Relaxed structures: Ni4AuAl3

In Ni4AuAl3, one Al atom in 12 (site 1 of 3) was replaced by Zn, In or Pb. All runs used one cell of 32 atoms, in which the atoms and the lattice relaxed.

Ni4AuAl3 (P4/mmm), relaxed in PBEsol (our DFT code):
{"group": "P4/mmm", "cell": {"a": 3.91, "c": 6.386}, "sites": [["Al", "1b", 0, 0, 0.5], ["Al", "1c", 0.5, 0.5, 0], ["Al", "1d", 0.5, 0.5, 0.5], ["Au", "1a", 0, 0, 0], ["Ni", "4i", 0, 0.5, 0.2718]]}

Ni4AuAl3 (P4/mmm), relaxed in SG4 (VASP):
{"group": "P4/mmm", "cell": {"a": 3.915, "c": 6.376}, "sites": [["Al", "1b", 0, 0, 0.5], ["Al", "1c", 0.5, 0.5, 0], ["Al", "1d", 0.5, 0.5, 0.5], ["Au", "1a", 0, 0, 0], ["Ni", "4i", 0, 0.5, 0.2711]]}

Ni4AuAl3 (P4/mmm), relaxed in r2SCAN+SOC (our DFT code):
{"group": "P4/mmm", "cell": {"a": 3.913, "c": 6.401}, "sites": [["Al", "1b", 0, 0, 0.5], ["Al", "1c", 0.5, 0.5, 0], ["Al", "1d", 0.5, 0.5, 0.5], ["Au", "1a", 0, 0, 0], ["Ni", "4i", 0, 0.5, 0.2722]]}

Ni4AuAl3 (P4/mmm), relaxed in HSE06 (our DFT code):
{"group": "P4/mmm", "cell": {"a": 3.926, "c": 6.375}, "sites": [["Al", "1b", 0, 0, 0.5], ["Al", "1c", 0.5, 0.5, 0], ["Al", "1d", 0.5, 0.5, 0.5], ["Au", "1a", 0, 0, 0], ["Ni", "4i", 0, 0.5, 0.2746]]}

Ni4AuAl3 (P4/mmm), relaxed in HSE12s (our DFT code):
{"group": "P4/mmm", "cell": {"a": 3.927, "c": 6.325}, "sites": [["Al", "1b", 0, 0, 0.5], ["Al", "1c", 0.5, 0.5, 0], ["Al", "1d", 0.5, 0.5, 0.5], ["Au", "1a", 0, 0, 0], ["Ni", "4i", 0, 0.5, 0.2754]]}

Zn substituting for Al (site 1 of 3) in Ni4AuAl3 (P4/mmm), 1 in 12, relaxed in r2SCAN (our DFT code):
{"group": "I4/mmm", "cell": {"a": 7.767, "c": 13.004}, "sites": [["Al", "2b", 0, 0, 0.5], ["Al", "4c", 0, 0.5, 0], ["Al", "8f", 0.25, 0.25, 0.25], ["Al", "8h", 0.2481, 0.2481, 0], ["Au", "4d", 0, 0.5, 0.25], ["Au", "4e", 0, 0, 0.251], ["Ni", "16n", 0, 0.2505, 0.3868], ["Ni", "16n", 0, 0.2505, 0.1154], ["Zn", "2a", 0, 0, 0]]}

Zn substituting for Al (site 1 of 3) in Ni4AuAl3 (P4/mmm), 1 in 12, relaxed in PBEsol (our DFT code):
{"group": "I4/mmm", "cell": {"a": 7.759, "c": 12.954}, "sites": [["Al", "2b", 0, 0, 0.5], ["Al", "4c", 0, 0.5, 0], ["Al", "8f", 0.25, 0.25, 0.25], ["Al", "8h", 0.2478, 0.2478, 0], ["Au", "4d", 0, 0.5, 0.25], ["Au", "4e", 0, 0, 0.2512], ["Ni", "16n", 0, 0.2502, 0.116], ["Ni", "16n", 0, 0.2505, 0.3865], ["Zn", "2a", 0, 0, 0]]}

Zn substituting for Al (site 1 of 3) in Ni4AuAl3 (P4/mmm), 1 in 12, relaxed in SG4 (VASP):
{"group": "I4/mmm", "cell": {"a": 7.77, "c": 12.93}, "sites": [["Al", "2b", 0, 0, 0.5], ["Al", "4c", 0, 0.5, 0], ["Al", "8f", 0.25, 0.25, 0.25], ["Al", "8h", 0.2478, 0.2478, 0], ["Au", "4d", 0, 0.5, 0.25], ["Au", "4e", 0, 0, 0.2511], ["Ni", "16n", 0, 0.2503, 0.1163], ["Ni", "16n", 0, 0.2505, 0.3861], ["Zn", "2a", 0, 0, 0]]}

Zn substituting for Al (site 1 of 3) in Ni4AuAl3 (P4/mmm), 1 in 12, relaxed in r2SCAN+SOC (our DFT code):
{"group": "I4/mmm", "cell": {"a": 7.769, "c": 12.974}, "sites": [["Al", "2b", 0, 0, 0.5], ["Al", "4c", 0, 0.5, 0], ["Al", "8f", 0.25, 0.25, 0.25], ["Al", "8h", 0.2481, 0.2481, 0], ["Au", "4d", 0, 0.5, 0.25], ["Au", "4e", 0, 0, 0.2511], ["Ni", "16n", 0, 0.2504, 0.1156], ["Ni", "16n", 0, 0.2505, 0.3866], ["Zn", "2a", 0, 0, 0]]}

Zn substituting for Al (site 1 of 3) in Ni4AuAl3 (P4/mmm), 1 in 12, relaxed in HSE06 (our DFT code):
{"group": "I4/mmm", "cell": {"a": 7.795, "c": 12.934}, "sites": [["Al", "2b", 0, 0, 0.5], ["Al", "4c", 0, 0.5, 0], ["Al", "8f", 0.25, 0.25, 0.25], ["Al", "8h", 0.2478, 0.2478, 0], ["Au", "4d", 0, 0.5, 0.25], ["Au", "4e", 0, 0, 0.2509], ["Ni", "16n", 0, 0.2502, 0.3878], ["Ni", "16n", 0, 0.2516, 0.1149], ["Zn", "2a", 0, 0, 0]]}

Zn substituting for Al (site 1 of 3) in Ni4AuAl3 (P4/mmm), 1 in 12, relaxed in HSE12s (our DFT code):
{"group": "I4/mmm", "cell": {"a": 7.827, "c": 12.738}, "sites": [["Al", "2b", 0, 0, 0.5], ["Al", "4c", 0, 0.5, 0], ["Al", "8f", 0.25, 0.25, 0.25], ["Al", "8h", 0.2479, 0.2479, 0], ["Au", "4d", 0, 0.5, 0.25], ["Au", "4e", 0, 0, 0.2505], ["Ni", "16n", 0, 0.2499, 0.3881], ["Ni", "16n", 0, 0.2523, 0.1145], ["Zn", "2a", 0, 0, 0]]}

In substituting for Al (site 1 of 3) in Ni4AuAl3 (P4/mmm), 1 in 12, relaxed in r2SCAN (our DFT code):
{"group": "I4/mmm", "cell": {"a": 7.899, "c": 12.828}, "sites": [["Al", "2b", 0, 0, 0.5], ["Al", "4c", 0, 0.5, 0], ["Al", "8f", 0.25, 0.25, 0.25], ["Al", "8h", 0.2473, 0.2473, 0.5], ["Au", "4d", 0, 0.5, 0.25], ["Au", "4e", 0, 0, 0.2493], ["In", "2a", 0, 0, 0], ["Ni", "16n", 0, 0.249, 0.3858], ["Ni", "16n", 0, 0.2589, 0.1171]]}

In substituting for Al (site 1 of 3) in Ni4AuAl3 (P4/mmm), 1 in 12, relaxed in PBEsol (our DFT code):
{"group": "I4/mmm", "cell": {"a": 7.886, "c": 12.786}, "sites": [["Al", "2b", 0, 0, 0.5], ["Al", "4c", 0, 0.5, 0], ["Al", "8f", 0.25, 0.25, 0.25], ["Al", "8h", 0.2475, 0.2475, 0.5], ["Au", "4d", 0, 0.5, 0.25], ["Au", "4e", 0, 0, 0.2494], ["In", "2a", 0, 0, 0], ["Ni", "16n", 0, 0.2492, 0.3854], ["Ni", "16n", 0, 0.2585, 0.1175]]}

In substituting for Al (site 1 of 3) in Ni4AuAl3 (P4/mmm), 1 in 12, relaxed in SG4 (VASP):
{"group": "I4/mmm", "cell": {"a": 7.896, "c": 12.763}, "sites": [["Al", "2b", 0, 0, 0.5], ["Al", "4c", 0, 0.5, 0], ["Al", "8f", 0.25, 0.25, 0.25], ["Al", "8h", 0.2476, 0.2476, 0.5], ["Au", "4d", 0, 0.5, 0.25], ["Au", "4e", 0, 0, 0.2494], ["In", "2a", 0, 0, 0], ["Ni", "16n", 0, 0.2492, 0.3851], ["Ni", "16n", 0, 0.2584, 0.1178]]}

In substituting for Al (site 1 of 3) in Ni4AuAl3 (P4/mmm), 1 in 12, relaxed in r2SCAN+SOC (our DFT code):
{"group": "I4/mmm", "cell": {"a": 7.9, "c": 12.8}, "sites": [["Al", "2b", 0, 0, 0.5], ["Al", "4c", 0, 0.5, 0], ["Al", "8f", 0.25, 0.25, 0.25], ["Al", "8h", 0.2473, 0.2473, 0.5], ["Au", "4d", 0, 0.5, 0.25], ["Au", "4e", 0, 0, 0.2494], ["In", "2a", 0, 0, 0], ["Ni", "16n", 0, 0.2491, 0.3856], ["Ni", "16n", 0, 0.2588, 0.1174]]}

In substituting for Al (site 1 of 3) in Ni4AuAl3 (P4/mmm), 1 in 12, relaxed in HSE06 (our DFT code):
{"group": "I4/mmm", "cell": {"a": 7.928, "c": 12.747}, "sites": [["Al", "2b", 0, 0, 0.5], ["Al", "4c", 0, 0.5, 0], ["Al", "8f", 0.25, 0.25, 0.25], ["Al", "8h", 0.2477, 0.2477, 0.5], ["Au", "4d", 0, 0.5, 0.25], ["Au", "4e", 0, 0, 0.2491], ["In", "2a", 0, 0, 0], ["Ni", "16n", 0, 0.2485, 0.3869], ["Ni", "16n", 0, 0.2595, 0.1162]]}

In substituting for Al (site 1 of 3) in Ni4AuAl3 (P4/mmm), 1 in 12, relaxed in HSE12s (our DFT code):
{"group": "I4/mmm", "cell": {"a": 7.933, "c": 12.635}, "sites": [["Al", "2b", 0, 0, 0.5], ["Al", "4c", 0, 0.5, 0], ["Al", "8f", 0.25, 0.25, 0.25], ["Al", "8h", 0.2478, 0.2478, 0.5], ["Au", "4d", 0, 0.5, 0.25], ["Au", "4e", 0, 0, 0.2489], ["In", "2a", 0, 0, 0], ["Ni", "16n", 0, 0.2484, 0.3873], ["Ni", "16n", 0, 0.2597, 0.1158]]}

Pb substituting for Al (site 1 of 3) in Ni4AuAl3 (P4/mmm), 1 in 12, relaxed in r2SCAN (our DFT code):
{"group": "I4/mmm", "cell": {"a": 7.957, "c": 12.761}, "sites": [["Al", "2b", 0, 0, 0.5], ["Al", "4c", 0, 0.5, 0], ["Al", "8f", 0.25, 0.25, 0.25], ["Al", "8h", 0.2442, 0.2442, 0.5], ["Au", "4d", 0, 0.5, 0.25], ["Au", "4e", 0, 0, 0.2509], ["Ni", "16n", 0, 0.2495, 0.3856], ["Ni", "16n", 0, 0.2602, 0.1174], ["Pb", "2a", 0, 0, 0]]}

Pb substituting for Al (site 1 of 3) in Ni4AuAl3 (P4/mmm), 1 in 12, relaxed in PBEsol (our DFT code):
{"group": "I4/mmm", "cell": {"a": 7.944, "c": 12.715}, "sites": [["Al", "2b", 0, 0, 0.5], ["Al", "4c", 0, 0.5, 0], ["Al", "8f", 0.25, 0.25, 0.25], ["Al", "8h", 0.2444, 0.2444, 0.5], ["Au", "4d", 0, 0.5, 0.25], ["Au", "4e", 0, 0, 0.2508], ["Ni", "16n", 0, 0.2495, 0.3852], ["Ni", "16n", 0, 0.26, 0.1177], ["Pb", "2a", 0, 0, 0]]}

Pb substituting for Al (site 1 of 3) in Ni4AuAl3 (P4/mmm), 1 in 12, relaxed in SG4 (VASP):
{"group": "I4/mmm", "cell": {"a": 7.954, "c": 12.695}, "sites": [["Al", "2b", 0, 0, 0.5], ["Al", "4c", 0, 0.5, 0], ["Al", "8f", 0.25, 0.25, 0.25], ["Al", "8h", 0.2445, 0.2445, 0.5], ["Au", "4d", 0, 0.5, 0.25], ["Au", "4e", 0, 0, 0.2507], ["Ni", "16n", 0, 0.2495, 0.3848], ["Ni", "16n", 0, 0.2598, 0.118], ["Pb", "2a", 0, 0, 0]]}

Pb substituting for Al (site 1 of 3) in Ni4AuAl3 (P4/mmm), 1 in 12, relaxed in r2SCAN+SOC (our DFT code):
{"group": "I4/mmm", "cell": {"a": 7.957, "c": 12.731}, "sites": [["Al", "2b", 0, 0, 0.5], ["Al", "4c", 0, 0.5, 0], ["Al", "8f", 0.25, 0.25, 0.25], ["Al", "8h", 0.2443, 0.2443, 0.5], ["Au", "4d", 0, 0.5, 0.25], ["Au", "4e", 0, 0, 0.2513], ["Ni", "16n", 0, 0.2496, 0.3855], ["Ni", "16n", 0, 0.2599, 0.1177], ["Pb", "2a", 0, 0, 0]]}

Pb substituting for Al (site 1 of 3) in Ni4AuAl3 (P4/mmm), 1 in 12, relaxed in HSE06 (our DFT code):
{"group": "I4/mmm", "cell": {"a": 7.99, "c": 12.657}, "sites": [["Al", "2b", 0, 0, 0.5], ["Al", "4c", 0, 0.5, 0], ["Al", "8f", 0.25, 0.25, 0.25], ["Al", "8h", 0.2446, 0.2446, 0.5], ["Au", "4d", 0, 0.5, 0.25], ["Au", "4e", 0, 0, 0.2505], ["Ni", "16n", 0, 0.2488, 0.3867], ["Ni", "16n", 0, 0.2605, 0.1163], ["Pb", "2a", 0, 0, 0]]}

Pb substituting for Al (site 1 of 3) in Ni4AuAl3 (P4/mmm), 1 in 12, relaxed in HSE12s (our DFT code):
{"group": "I4/mmm", "cell": {"a": 8.002, "c": 12.526}, "sites": [["Al", "2b", 0, 0, 0.5], ["Al", "4c", 0, 0.5, 0], ["Al", "8f", 0.25, 0.25, 0.25], ["Al", "8h", 0.2447, 0.2447, 0.5], ["Au", "4d", 0, 0.5, 0.25], ["Au", "4e", 0, 0, 0.2505], ["Ni", "16n", 0, 0.2487, 0.387], ["Ni", "16n", 0, 0.2606, 0.116], ["Pb", "2a", 0, 0, 0]]}
